Relaxed structures: In3Te

One point defect at a time was put into In3Te: H interstitial; C interstitial. The perfect cell has 28 atoms. Its lattice was held, and the atoms relaxed.

In3Te (R-3m), relaxed in r2SCAN (our DFT code):
{"group": "R-3m", "cell": {"a": 4.187, "c": 23.281}, "sites": [["In", "3a", 0, 0, 0], ["In", "6c", 0, 0, 0.2494], ["Te", "3b", 0, 0, 0.5]]}

In3Te (R-3m), relaxed in PBEsol (our DFT code):
{"group": "R-3m", "cell": {"a": 4.123, "c": 23.161}, "sites": [["In", "3a", 0, 0, 0], ["In", "6c", 0, 0, 0.2495], ["Te", "3b", 0, 0, 0.5]]}

In3Te (R-3m), relaxed in r2SCAN+rVV10+SOC (our DFT code):
{"group": "R-3m", "cell": {"a": 4.152, "c": 23.084}, "sites": [["In", "3a", 0, 0, 0], ["In", "6c", 0, 0, 0.2499], ["Te", "3b", 0, 0, 0.5]]}

In3Te (R-3m), relaxed in LDA (CP2K):
{"group": "R-3m", "cell": {"a": 4.111, "c": 22.757}, "sites": [["In", "3a", 0, 0, 0], ["In", "6c", 0, 0, 0.2501], ["Te", "3b", 0, 0, 0.5]]}

A neutral H interstitial in In3Te (R-3m), 28-atom cell, relaxed in r2SCAN (our DFT code):
{"group": "R3", "cell": {"a": 11.078, "c": 23.281}, "sites": [["H", "3a", 0, 0, 0.9279], ["In", "3a", 0, 0, 0.3277], ["In", "3a", 0, 0, 0.5724], ["In", "3a", 0, 0, 0.8086], ["In", "9b", 0.0437, 0.2407, 0.4915], ["In", "9b", 0.0502, 0.2285, 0.2401], ["In", "9b", 0.0611, 0.2515, 0.9919], ["In", "9b", 0.1315, 0.7054, 0.3192], ["In", "9b", 0.1471, 0.7231, 0.8211], ["In", "9b", 0.167, 0.7137, 0.5717], ["Te", "3a", 0, 0, 0.0713], ["Te", "9b", 0.0448, 0.2407, 0.7349], ["Te", "9b", 0.1396, 0.7095, 0.0761]]}

A neutral H interstitial in In3Te (R-3m), 28-atom cell, relaxed in PBEsol (our DFT code):
{"group": "R3", "cell": {"a": 10.908, "c": 23.161}, "sites": [["H", "3a", 0, 0, 0.9297], ["In", "3a", 0, 0, 0.3304], ["In", "3a", 0, 0, 0.5725], ["In", "3a", 0, 0, 0.8086], ["In", "9b", 0.0402, 0.2406, 0.492], ["In", "9b", 0.0518, 0.2243, 0.2405], ["In", "9b", 0.0642, 0.2527, 0.9908], ["In", "9b", 0.1304, 0.7047, 0.3191], ["In", "9b", 0.1494, 0.7266, 0.8207], ["In", "9b", 0.1663, 0.716, 0.5705], ["Te", "3a", 0, 0, 0.0707], ["Te", "9b", 0.0432, 0.2404, 0.7342], ["Te", "9b", 0.1377, 0.7079, 0.0771]]}

A neutral H interstitial in In3Te (R-3m), 28-atom cell, relaxed in r2SCAN+rVV10+SOC (our DFT code):
{"group": "R3", "cell": {"a": 10.986, "c": 23.084}, "sites": [["H", "3a", 0, 0, 0.9286], ["In", "3a", 0, 0, 0.3278], ["In", "3a", 0, 0, 0.5725], ["In", "3a", 0, 0, 0.8091], ["In", "9b", 0.0426, 0.2404, 0.4921], ["In", "9b", 0.0509, 0.228, 0.2402], ["In", "9b", 0.0616, 0.2517, 0.991], ["In", "9b", 0.1311, 0.705, 0.3187], ["In", "9b", 0.1475, 0.724, 0.8215], ["In", "9b", 0.166, 0.7144, 0.5713], ["Te", "3a", 0, 0, 0.0711], ["Te", "9b", 0.0443, 0.2406, 0.7347], ["Te", "9b", 0.1391, 0.7091, 0.0763]]}

A neutral H interstitial in In3Te (R-3m), 28-atom cell, relaxed in LDA (CP2K):
{"group": "R3", "cell": {"a": 10.876, "c": 22.757}, "sites": [["H", "3a", 0, 0, 0.4987], ["In", "3a", 0, 0, 0.1438], ["In", "3a", 0, 0, 0.3807], ["In", "3a", 0, 0, 0.9], ["In", "9b", 0.0415, 0.2406, 0.0639], ["In", "9b", 0.0508, 0.2267, 0.8119], ["In", "9b", 0.0626, 0.2515, 0.5619], ["In", "9b", 0.1317, 0.7058, 0.8901], ["In", "9b", 0.1478, 0.7246, 0.3933], ["In", "9b", 0.1651, 0.7156, 0.1423], ["Te", "3a", 0, 0, 0.6425], ["Te", "9b", 0.044, 0.2408, 0.3059], ["Te", "9b", 0.1384, 0.7085, 0.6482]]}

A neutral C interstitial in In3Te (R-3m), 28-atom cell, relaxed in r2SCAN (our DFT code):
{"group": "R3", "cell": {"a": 11.078, "c": 23.281}, "sites": [["C", "3a", 0, 0, 0.8792], ["In", "3a", 0, 0, 0.332], ["In", "3a", 0, 0, 0.5782], ["In", "3a", 0, 0, 0.7879], ["In", "9b", 0.0408, 0.2367, 0.4959], ["In", "9b", 0.0483, 0.225, 0.2437], ["In", "9b", 0.0756, 0.2543, 0.9932], ["In", "9b", 0.12, 0.6974, 0.3173], ["In", "9b", 0.1446, 0.7213, 0.8253], ["In", "9b", 0.1769, 0.7236, 0.5721], ["Te", "3a", 0, 0, 0.0754], ["Te", "9b", 0.049, 0.2505, 0.7372], ["Te", "9b", 0.1399, 0.7086, 0.0801]]}

A neutral C interstitial in In3Te (R-3m), 28-atom cell, relaxed in PBEsol (our DFT code):
{"group": "R3", "cell": {"a": 10.908, "c": 23.161}, "sites": [["C", "3a", 0, 0, 0.8801], ["In", "3a", 0, 0, 0.3334], ["In", "3a", 0, 0, 0.5779], ["In", "3a", 0, 0, 0.7884], ["In", "9b", 0.0366, 0.2359, 0.4956], ["In", "9b", 0.0489, 0.2231, 0.2441], ["In", "9b", 0.0797, 0.2533, 0.9922], ["In", "9b", 0.1215, 0.6986, 0.3183], ["In", "9b", 0.1449, 0.7243, 0.8254], ["In", "9b", 0.1767, 0.7286, 0.5713], ["Te", "3a", 0, 0, 0.0756], ["Te", "9b", 0.047, 0.2517, 0.7361], ["Te", "9b", 0.1375, 0.7059, 0.0807]]}

A neutral C interstitial in In3Te (R-3m), 28-atom cell, relaxed in r2SCAN+rVV10+SOC (our DFT code):
{"group": "R3", "cell": {"a": 10.986, "c": 23.084}, "sites": [["C", "3a", 0, 0, 0.88], ["In", "3a", 0, 0, 0.3314], ["In", "3a", 0, 0, 0.5785], ["In", "3a", 0, 0, 0.7881], ["In", "9b", 0.0394, 0.236, 0.4962], ["In", "9b", 0.0476, 0.2254, 0.2438], ["In", "9b", 0.0763, 0.2535, 0.9926], ["In", "9b", 0.1205, 0.6979, 0.317], ["In", "9b", 0.1437, 0.7214, 0.826], ["In", "9b", 0.1759, 0.7252, 0.5717], ["Te", "3a", 0, 0, 0.0755], ["Te", "9b", 0.0489, 0.2514, 0.737], ["Te", "9b", 0.1394, 0.7077, 0.0801]]}

A neutral C interstitial in In3Te (R-3m), 28-atom cell, relaxed in LDA (CP2K):
{"group": "R3", "cell": {"a": 10.876, "c": 22.757}, "sites": [["C", "3a", 0, 0, 0.4528], ["In", "3a", 0, 0, 0.1492], ["In", "3a", 0, 0, 0.36], ["In", "3a", 0, 0, 0.9036], ["In", "9b", 0.0385, 0.2375, 0.0677], ["In", "9b", 0.0484, 0.2239, 0.8151], ["In", "9b", 0.078, 0.2536, 0.5631], ["In", "9b", 0.1218, 0.6994, 0.8888], ["In", "9b", 0.1443, 0.7237, 0.3974], ["In", "9b", 0.1751, 0.7267, 0.1433], ["Te", "3a", 0, 0, 0.6467], ["Te", "9b", 0.0475, 0.2512, 0.3076], ["Te", "9b", 0.1384, 0.7066, 0.6521]]}
